Orthorhombic CoRhAg14 from first principles

This crystal was derived from NiCu7 (I4/mmm; itself made from Cu by substitution) by replacing Cu by Ag, then replacing 50% of the Ni by Co in an ordered pattern, then replacing Ni by Rh.

PBEsol: plane-wave DFT (our DFT code), gave the structure
HSE06: hybrid DFT (our DFT code), at the PBEsol geometry
PET-OMat-S: machine-learned potential, relaxed for itself

Computing times, on virtual CPUs of a shared AMD EPYC server
Method | k-points | One run
PBEsol (our DFT code) | 5×6×6 | 1.7 min on 2 CPUs
r2SCAN (VASP) | 5×6×6 | not given
HSE06 (our DFT code) | 5×6×6 | 2.1 min on 16 CPUs
HSE12s (our DFT code) | 5×6×6 | 2.6 min on 16 CPUs
PET-OMat-S | n/a | under 1 s on 1 CPU
One run is the wall time to compute the 16-atom cell from scratch, at fixed geometry with those k-points, plus any analysis of its bands, orbitals and charges, which differs between methods.

HSE06 tends to make a metal's bands too wide and its moments too large, so a GGA is often nearer to measurement. The density of states is a broadened average over interpolated bands, and can be 20% or more from the value at the Fermi level itself. The spins were started parallel, and another order may lie lower.

The crystal is orthorhombic (Cmmm). Its primitive cell in POSCAR format:
CoRhAg14
1.0
-4.0463 4.0463 0
-4.0474 -4.0474 0
-2.0237 -2.0237 7.8628
Co Rh Ag
1 1 14
Direct
0 0.5 0
0.5 0 0
0.5 0.7503 0.4994
0 0.2498 0.5004
0 0.7502 0.4996
0.5 0.2497 0.5006
0.7515 0.6267 0.2429
0.2485 0.1304 0.2429
0 0 0
0.5 0.5 0
0.7515 0.8696 0.7571
0.2485 0.3733 0.7571
0.7515 0.1304 0.2429
0.2485 0.6267 0.2429
0.7515 0.3733 0.7571
0.2485 0.8696 0.7571

Property | PBEsol | HSE06 | PET-OMat-S
Formation energy (eV/atom) | 0.142 | n/a | 0.122
Spin moment per atom (μB) | 0.10 | 0.13 | n/a
Volume per atom (Å³) | 16.10 | n/a | 17.16
Bulk modulus (GPa) | n/a | n/a | 97
Density of states within 0.4 eV of E_F (states/eV per atom) | 0.54 | 0.27 | n/a

It has no band gap in PBEsol. It has none in HSE06 or HSE12s either.

At 0 K, PET-OMat-S finds no imaginary vibration in a supercell of 64 atoms. In PBEsol it is unstable against its elements.